Relaxed structures: TaVO5

In TaVO5, every O atom was replaced by S or Se. Each began in the structure of TaVO5, and the atoms and the lattice relaxed within its symmetry.

TaVO5 (C2/m), unstable to distortion according to a learned potential, relaxed in PBE:
{"group": "C2/m", "cell": {"a": 7.662, "b": 7.402, "c": 6.691, "beta": 103.06}, "sites": [["O", "2c", 0, 0, 0.5], ["O", "2d", 0, 0.5, 0.5], ["O", "4i", 0.1497, 0, 0.1656], ["O", "4i", 0.1525, 0.5, 0.1223], ["O", "8j", 0.0967, 0.2361, 0.8003], ["Ta", "4i", 0.0717, 0.5, 0.796], ["V", "4i", 0.0532, 0, 0.7696]]}
